Monoclinic K2LiAgPbO4 from first principles

K2LiAgPbO4 was modelled from K2Li2PbO4 (C2/m) by replacing 50% of the Li by Na in an ordered pattern, then replacing Na by Ag.

We optimised the atoms and lattice with plane-wave r2SCAN in VASP, keeping the symmetry. We then ran the hybrid HSE06 (VASP) on the result. For comparison we relaxed it with PBEsol (VASP).

Computing times, on virtual CPUs of a shared AMD EPYC server
Method | k-points | One run
r2SCAN (VASP) | 10×10×6 | 6.1 min on 16 CPUs
PBEsol (VASP) | 10×10×6 | 2.9 min on 8 CPUs
MS2 (VASP) | 10×10×6 | 5.3 min on 6 CPUs
HSE06 (VASP) | 5×5×3 | 22 min on 16 CPUs
RPA@r2SCAN (VASP) | n/a | 2.4 h on 16 CPUs
One run is the wall time to compute the 9-atom cell from scratch, at fixed geometry with those k-points, plus any analysis of its bands, orbitals and charges, which differs between methods. The RPA's time for a cell covers about twenty starts of its program, on the primitive cell and several k-meshes, which count as one run.

Spin-orbit coupling is left out of the properties listed below, though the crystal holds Pb.

Property | Method and value
Band gap (eV) | r2SCAN gives 0.58, HSE06 gives 1.52, PBEsol gives 0.21
Formation energy (eV/atom) | r2SCAN gives −1.222, PBEsol gives −1.117
Volume per atom (Å³) | r2SCAN gives 15.54, PBEsol gives 15.41
Harmonic-mean electron mass (m_e) | r2SCAN gives 0.396

In r2SCAN the gap is nearly direct; the valence edge is mainly O p and Ag d. HLE16 in the program VASP disagrees on the harmonic-mean electron mass, giving 0.648 m_e. The machine-learned potential MACE-MPA-0 has no result, as it relaxes the crystal to another structure.

The RPA's numerical error is about 5 meV per atom in a crystal with a clear gap and 15 in one without, or at times three times that, so it doesn't resolve smaller differences. In RPA@r2SCAN (VASP), at the r2SCAN geometry, this crystal's formation energy from the elements is −1.199 eV/atom.

data_K2LiAgPbO4
_symmetry_space_group_name_H-M 'Cm'
_symmetry_Int_Tables_number 8
_cell_length_a 13.524
_cell_length_b 3.389
_cell_length_c 6.713
_cell_angle_alpha 90
_cell_angle_beta 114.64
_cell_angle_gamma 90
loop_
_atom_site_label
_atom_site_fract_x
_atom_site_fract_y
_atom_site_fract_z
Ag1 0.7042 0 0.9907
Li1 0.3373 0 0.9521
O1 0.8159 0 0.8259
O2 0.1762 0 0.2036
O3 0.5086 0 0.7949
O4 0.474 0 0.2066
K1 0.8565 0 0.4647
K2 0.1235 0 0.5463
Pb1 0.0038 0 0.0152